Relaxed structures: Al4HfZrC5

Biaxial strain was applied to Al4HfZrC5 in the (0001) plane. Positive strain is tensile. The atoms and the rest of the lattice relaxed, so that the only stress is the imposed one.

Al4HfZrC5 (R3m), +1% biaxial strain in the (0001) plane, relaxed in r2SCAN (VASP):
{"group": "R3m", "cell": {"a": 3.361, "c": 40.726}, "sites": [["Al", "3a", 0, 0, 0.0887], ["Al", "3a", 0, 0, 0.189], ["Al", "3a", 0, 0, 0.8108], ["Al", "3a", 0, 0, 0.9111], ["C", "3a", 0, 0, 0.0008], ["C", "3a", 0, 0, 0.1362], ["C", "3a", 0, 0, 0.2665], ["C", "3a", 0, 0, 0.7331], ["C", "3a", 0, 0, 0.8636], ["Hf", "3a", 0, 0, 0.3664], ["Zr", "3a", 0, 0, 0.6339]]}

Al4HfZrC5 (R3m), +1% biaxial strain in the (0001) plane, relaxed in PBEsol (VASP):
{"group": "R3m", "cell": {"a": 3.354, "c": 40.578}, "sites": [["Al", "3a", 0, 0, 0.0884], ["Al", "3a", 0, 0, 0.1895], ["Al", "3a", 0, 0, 0.8106], ["Al", "3a", 0, 0, 0.9118], ["C", "3a", 0, 0, 0.1362], ["C", "3a", 0, 0, 0.2673], ["C", "3a", 0, 0, 0.7331], ["C", "3a", 0, 0, 0.864], ["C", "3a", 0, 0, 0.9993], ["Hf", "3a", 0, 0, 0.6339], ["Zr", "3a", 0, 0, 0.3659]]}

Al4HfZrC5 (R3m), +2% biaxial strain in the (0001) plane, relaxed in r2SCAN (VASP):
{"group": "R3m", "cell": {"a": 3.394, "c": 40.572}, "sites": [["Al", "3a", 0, 0, 0.0887], ["Al", "3a", 0, 0, 0.189], ["Al", "3a", 0, 0, 0.8108], ["Al", "3a", 0, 0, 0.9111], ["C", "3a", 0, 0, 0.0008], ["C", "3a", 0, 0, 0.1362], ["C", "3a", 0, 0, 0.2666], ["C", "3a", 0, 0, 0.733], ["C", "3a", 0, 0, 0.8635], ["Hf", "3a", 0, 0, 0.3663], ["Zr", "3a", 0, 0, 0.6339]]}

Al4HfZrC5 (R3m), +2% biaxial strain in the (0001) plane, relaxed in PBEsol (VASP):
{"group": "R3m", "cell": {"a": 3.387, "c": 40.403}, "sites": [["Al", "3a", 0, 0, 0.0883], ["Al", "3a", 0, 0, 0.1896], ["Al", "3a", 0, 0, 0.8106], ["Al", "3a", 0, 0, 0.9119], ["C", "3a", 0, 0, 0.1363], ["C", "3a", 0, 0, 0.2674], ["C", "3a", 0, 0, 0.733], ["C", "3a", 0, 0, 0.8639], ["C", "3a", 0, 0, 0.9993], ["Hf", "3a", 0, 0, 0.634], ["Zr", "3a", 0, 0, 0.3658]]}

Al4HfZrC5 (R3m), +3% biaxial strain in the (0001) plane, relaxed in r2SCAN (VASP):
{"group": "R3m", "cell": {"a": 3.428, "c": 40.421}, "sites": [["Al", "3a", 0, 0, 0.0888], ["Al", "3a", 0, 0, 0.1892], ["Al", "3a", 0, 0, 0.811], ["Al", "3a", 0, 0, 0.9114], ["C", "3a", 0, 0, 0.1365], ["C", "3a", 0, 0, 0.2671], ["C", "3a", 0, 0, 0.7333], ["C", "3a", 0, 0, 0.8637], ["C", "3a", 0, 0, 0.9992], ["Hf", "3a", 0, 0, 0.6337], ["Zr", "3a", 0, 0, 0.366]]}

Al4HfZrC5 (R3m), +3% biaxial strain in the (0001) plane, relaxed in PBEsol (VASP):
{"group": "R3m", "cell": {"a": 3.42, "c": 40.232}, "sites": [["Al", "3a", 0, 0, 0.0882], ["Al", "3a", 0, 0, 0.1896], ["Al", "3a", 0, 0, 0.8106], ["Al", "3a", 0, 0, 0.912], ["C", "3a", 0, 0, 0.1363], ["C", "3a", 0, 0, 0.2675], ["C", "3a", 0, 0, 0.7329], ["C", "3a", 0, 0, 0.8639], ["C", "3a", 0, 0, 0.9993], ["Hf", "3a", 0, 0, 0.634], ["Zr", "3a", 0, 0, 0.3658]]}

Al4HfZrC5 (R3m), +3% biaxial strain in the (0001) plane, other dimensions held, relaxed in r2SCAN (VASP):
{"group": "R3m", "cell": {"a": 3.428, "c": 40.887}, "sites": [["Al", "3a", 0, 0, 0.0889], ["Al", "3a", 0, 0, 0.1892], ["Al", "3a", 0, 0, 0.8111], ["Al", "3a", 0, 0, 0.9114], ["C", "3a", 0, 0, 0.1365], ["C", "3a", 0, 0, 0.2672], ["C", "3a", 0, 0, 0.7332], ["C", "3a", 0, 0, 0.8638], ["C", "3a", 0, 0, 0.9992], ["Hf", "3a", 0, 0, 0.6337], ["Zr", "3a", 0, 0, 0.366]]}

Al4HfZrC5 (R3m), +3% biaxial strain in the (0001) plane, other dimensions held, relaxed in PBEsol (VASP):
{"group": "R3m", "cell": {"a": 3.42, "c": 40.756}, "sites": [["Al", "3a", 0, 0, 0.0882], ["Al", "3a", 0, 0, 0.1895], ["Al", "3a", 0, 0, 0.8106], ["Al", "3a", 0, 0, 0.912], ["C", "3a", 0, 0, 0.1362], ["C", "3a", 0, 0, 0.2676], ["C", "3a", 0, 0, 0.7328], ["C", "3a", 0, 0, 0.864], ["C", "3a", 0, 0, 0.9993], ["Hf", "3a", 0, 0, 0.6341], ["Zr", "3a", 0, 0, 0.3657]]}
